Relaxed structures: HfCu2Al

One point defect at a time was put into HfCu2Al: Al vacancy; Cu-on-Al antisite; Cu vacancy. The perfect cell has 32 atoms. Its lattice was held, and the atoms relaxed.

HfCu2Al (Fm-3m), relaxed in GAM (VASP):
{"group": "Fm-3m", "cell": {"a": 6.234}, "sites": [["Al", "4b", 0, 0, 0.5], ["Cu", "8c", 0.25, 0.25, 0.25], ["Hf", "4a", 0, 0, 0]]}

A neutral Al vacancy in HfCu2Al (Fm-3m), 32-atom cell, relaxed in r2SCAN (our DFT code):
{"group": "Fm-3m", "cell": {"a": 12.321}, "sites": [["Al", "4a", 0, 0, 0], ["Al", "24d", 0, 0.25, 0.25], ["Cu", "32f", 0.1241, 0.1241, 0.1241], ["Cu", "32f", 0.1254, 0.1254, 0.3746], ["Hf", "8c", 0.25, 0.25, 0.25], ["Hf", "24e", 0, 0, 0.2531]]}

A neutral Al vacancy in HfCu2Al (Fm-3m), 32-atom cell, relaxed in PBEsol (our DFT code):
{"group": "Fm-3m", "cell": {"a": 12.275}, "sites": [["Al", "4a", 0, 0, 0], ["Al", "24d", 0, 0.25, 0.25], ["Cu", "32f", 0.1244, 0.1244, 0.1244], ["Cu", "32f", 0.1245, 0.1245, 0.3755], ["Hf", "8c", 0.25, 0.25, 0.25], ["Hf", "24e", 0, 0, 0.2521]]}

A neutral Al vacancy in HfCu2Al (Fm-3m), 32-atom cell, relaxed in GAM (VASP):
{"group": "Fm-3m", "cell": {"a": 12.468}, "sites": [["Al", "4a", 0, 0, 0], ["Al", "24d", 0, 0.25, 0.25], ["Cu", "32f", 0.1211, 0.1211, 0.3789], ["Cu", "32f", 0.126, 0.126, 0.126], ["Hf", "8c", 0.25, 0.25, 0.25], ["Hf", "24e", 0, 0, 0.2456]]}

A neutral Cu-on-Al antisite in HfCu2Al (Fm-3m), 32-atom cell, relaxed in r2SCAN (our DFT code):
{"group": "Fm-3m", "cell": {"a": 12.321}, "sites": [["Al", "4a", 0, 0, 0], ["Al", "24d", 0, 0.25, 0.25], ["Cu", "4b", 0, 0, 0.5], ["Cu", "32f", 0.1246, 0.1246, 0.1246], ["Cu", "32f", 0.125, 0.125, 0.375], ["Hf", "8c", 0.25, 0.25, 0.25], ["Hf", "24e", 0, 0, 0.2516]]}

A neutral Cu-on-Al antisite in HfCu2Al (Fm-3m), 32-atom cell, relaxed in PBEsol (our DFT code):
{"group": "Fm-3m", "cell": {"a": 12.275}, "sites": [["Al", "4a", 0, 0, 0], ["Al", "24d", 0, 0.25, 0.25], ["Cu", "4b", 0, 0, 0.5], ["Cu", "32f", 0.1246, 0.1246, 0.1246], ["Cu", "32f", 0.1249, 0.1249, 0.3751], ["Hf", "8c", 0.25, 0.25, 0.25], ["Hf", "24e", 0, 0, 0.2517]]}

A neutral Cu-on-Al antisite in HfCu2Al (Fm-3m), 32-atom cell, relaxed in GAM (VASP):
{"group": "Fm-3m", "cell": {"a": 12.468}, "sites": [["Al", "4a", 0, 0, 0], ["Al", "24d", 0, 0.25, 0.25], ["Cu", "4b", 0, 0, 0.5], ["Cu", "32f", 0.1247, 0.1247, 0.3753], ["Cu", "32f", 0.1252, 0.1252, 0.1252], ["Hf", "8c", 0.25, 0.25, 0.25], ["Hf", "24e", 0, 0, 0.25]]}

A neutral Cu vacancy in HfCu2Al (Fm-3m), 32-atom cell, relaxed in r2SCAN (our DFT code):
{"group": "F-43m", "cell": {"a": 12.321}, "sites": [["Al", "16e", 0.1261, 0.1261, 0.8739], ["Al", "16e", 0.1263, 0.1263, 0.3737], ["Cu", "4b", 0, 0, 0.5], ["Cu", "4c", 0.25, 0.25, 0.25], ["Cu", "4d", 0.25, 0.25, 0.75], ["Cu", "24f", 0, 0, 0.2529], ["Cu", "24g", 0.0066, 0.25, 0.25], ["Hf", "16e", 0.1156, 0.1156, 0.1156], ["Hf", "16e", 0.1266, 0.1266, 0.6266]]}

A neutral Cu vacancy in HfCu2Al (Fm-3m), 32-atom cell, relaxed in PBEsol (our DFT code):
{"group": "F-43m", "cell": {"a": 12.275}, "sites": [["Al", "16e", 0.1259, 0.1259, 0.8741], ["Al", "16e", 0.1264, 0.1264, 0.3736], ["Cu", "4b", 0, 0, 0.5], ["Cu", "4c", 0.25, 0.25, 0.25], ["Cu", "4d", 0.25, 0.25, 0.75], ["Cu", "24f", 0, 0, 0.2534], ["Cu", "24g", 0.0067, 0.25, 0.25], ["Hf", "16e", 0.1154, 0.1154, 0.1154], ["Hf", "16e", 0.1267, 0.1267, 0.6267]]}

A neutral Cu vacancy in HfCu2Al (Fm-3m), 32-atom cell, relaxed in GAM (VASP):
{"group": "F-43m", "cell": {"a": 12.468}, "sites": [["Al", "16e", 0.1262, 0.1262, 0.3738], ["Al", "16e", 0.1285, 0.1285, 0.8715], ["Cu", "4b", 0, 0, 0.5], ["Cu", "4c", 0.25, 0.25, 0.25], ["Cu", "4d", 0.25, 0.25, 0.75], ["Cu", "24f", 0, 0, 0.2607], ["Cu", "24g", 0.011, 0.25, 0.25], ["Hf", "16e", 0.1042, 0.1042, 0.1042], ["Hf", "16e", 0.1286, 0.1286, 0.6286]]}
